Mg2CoRhGa3 (P2/m)

Mg2CoRhGa3 was modelled from Mg2Co2Ga3 (C2/m) by making a 2 + 2 superlattice of Co and Rh (100) planes (on the ordered crystal's own axes).

Method
We optimised the atoms and lattice with plane-wave r2SCAN in VASP, keeping the symmetry. For comparison we relaxed it with the machine-learned potential PET-OMat-S.

Computing times, on virtual CPUs of a shared AMD EPYC server
Method | k-points | One run
r2SCAN (VASP) | 9×5×4 | not given
r2SCAN (GPAW) | 9×5×4 | 9.2 min on 8 CPUs
PET-OMat-S | n/a | under 1 s on 1 CPU
One run is the wall time to compute the 14-atom cell from scratch, at fixed geometry with those k-points, plus any analysis of its bands, orbitals and charges, which differs between methods.

The properties listed below are for a state with no moment on Co. The density of states is a broadened average over interpolated bands, and can be 20% or more from the value at the Fermi level itself.

Structure
The crystal is monoclinic (P2/m). Its primitive cell in POSCAR format:
Mg2CoRhGa3
1.0
3.7488 0 0
0 6.805 0.1023
0 3.0941 8.7536
Mg Rh Co Ga
4 2 2 6
Direct
0 0.8516 0.345
0.5 0.3548 0.8554
0.5 0.6452 0.1446
0 0.1484 0.655
0 0.4262 0.3606
0 0.5738 0.6394
0.5 0.9351 0.8716
0.5 0.0649 0.1284
0 0 0
0.5 0.5 0.5
0 0.307 0.129
0.5 0.8287 0.6457
0.5 0.1713 0.3543
0 0.693 0.871

Properties
Property | Method and value
Formation energy (eV/atom) | r2SCAN gives −0.357, PET-OMat-S gives −0.367
Volume per atom (Å³) | r2SCAN gives 15.87, PET-OMat-S gives 16.42
Bulk modulus (GPa) | PET-OMat-S gives 81
Density of states within 0.4 eV of E_F (states/eV per atom) | r2SCAN gives 0.45

It has no band gap in r2SCAN.

Stability
At 0 K, PET-OMat-S finds it unstable, with imaginary vibration in a supercell of 56 atoms (down to 58i cm⁻¹).